Relaxed structures: Hf2Zr2N3

One point defect at a time was put into Hf2Zr2N3: N vacancy (next to 3 Hf and 3 Zr); Hf vacancy (3-fold site). The perfect cell has 28 atoms. Its lattice was held, and the atoms relaxed.

A neutral N vacancy (next to 3 Hf and 3 Zr) in Hf2Zr2N3 (R3m), 28-atom cell, relaxed in r2SCAN (VASP):
{"group": "R3m", "cell": {"a": 6.413, "c": 31.834}, "sites": [["Hf", "3a", 0, 0, 0.3754], ["Hf", "3a", 0, 0, 0.6261], ["Hf", "9b", 0.0009, 0.5004, 0.6263], ["Hf", "9b", 0.0047, 0.5023, 0.374], ["N", "3a", 0, 0, 0.0007], ["N", "3a", 0, 0, 0.4997], ["N", "9b", 0.001, 0.5005, 0.4996], ["N", "9b", 0.1669, 0.3337, 0.3315], ["N", "9b", 0.1683, 0.3365, 0.4173], ["Zr", "3a", 0, 0, 0.2081], ["Zr", "3a", 0, 0, 0.7933], ["Zr", "9b", 0.0003, 0.5002, 0.2092], ["Zr", "9b", 0.1698, 0.3397, 0.1265]]}

A neutral N vacancy (next to 3 Hf and 3 Zr) in Hf2Zr2N3 (R3m), 28-atom cell, relaxed in PBEsol (VASP):
{"group": "R3m", "cell": {"a": 6.37, "c": 31.6}, "sites": [["Hf", "3a", 0, 0, 0.3753], ["Hf", "3a", 0, 0, 0.626], ["Hf", "9b", 0.0012, 0.5006, 0.6264], ["Hf", "9b", 0.0052, 0.5026, 0.3739], ["N", "3a", 0, 0, 0.0008], ["N", "3a", 0, 0, 0.5003], ["N", "9b", 0.0004, 0.5002, 0.5002], ["N", "9b", 0.167, 0.3339, 0.3314], ["N", "9b", 0.1678, 0.3356, 0.4169], ["Zr", "3a", 0, 0, 0.2079], ["Zr", "3a", 0, 0, 0.7933], ["Zr", "9b", 0.1667, 0.3335, 0.542], ["Zr", "9b", 0.1702, 0.3404, 0.1268]]}

A neutral Hf vacancy (3-fold site) in Hf2Zr2N3 (R3m), 28-atom cell, relaxed in r2SCAN (VASP):
{"group": "R3m", "cell": {"a": 6.413, "c": 31.834}, "sites": [["Hf", "3a", 0, 0, 0.8766], ["Hf", "9b", 0.0062, 0.5031, 0.8731], ["Hf", "9b", 0.1739, 0.3478, 0.4624], ["N", "3a", 0, 0, 0.4967], ["N", "3a", 0, 0, 0.5836], ["N", "3a", 0, 0, 0], ["N", "9b", 0.0002, 0.5001, 0.9989], ["N", "9b", 0.0112, 0.5056, 0.4994], ["N", "9b", 0.1674, 0.3347, 0.9175], ["Zr", "3a", 0, 0, 0.2921], ["Zr", "3a", 0, 0, 0.7097], ["Zr", "9b", 0.0013, 0.5006, 0.2926], ["Zr", "9b", 0.1692, 0.3385, 0.0411]]}

A neutral Hf vacancy (3-fold site) in Hf2Zr2N3 (R3m), 28-atom cell, relaxed in PBEsol (VASP):
{"group": "R3m", "cell": {"a": 6.37, "c": 31.6}, "sites": [["Hf", "3a", 0, 0, 0.8765], ["Hf", "9b", 0.0047, 0.5023, 0.8731], ["Hf", "9b", 0.1732, 0.3463, 0.462], ["N", "3a", 0, 0, 0.0006], ["N", "3a", 0, 0, 0.4971], ["N", "3a", 0, 0, 0.5833], ["N", "9b", 0.0012, 0.5006, 0.9998], ["N", "9b", 0.009, 0.5045, 0.4992], ["N", "9b", 0.1676, 0.3352, 0.9172], ["Zr", "3a", 0, 0, 0.2924], ["Zr", "3a", 0, 0, 0.7084], ["Zr", "9b", 0.0009, 0.5005, 0.2928], ["Zr", "9b", 0.1684, 0.3368, 0.0411]]}
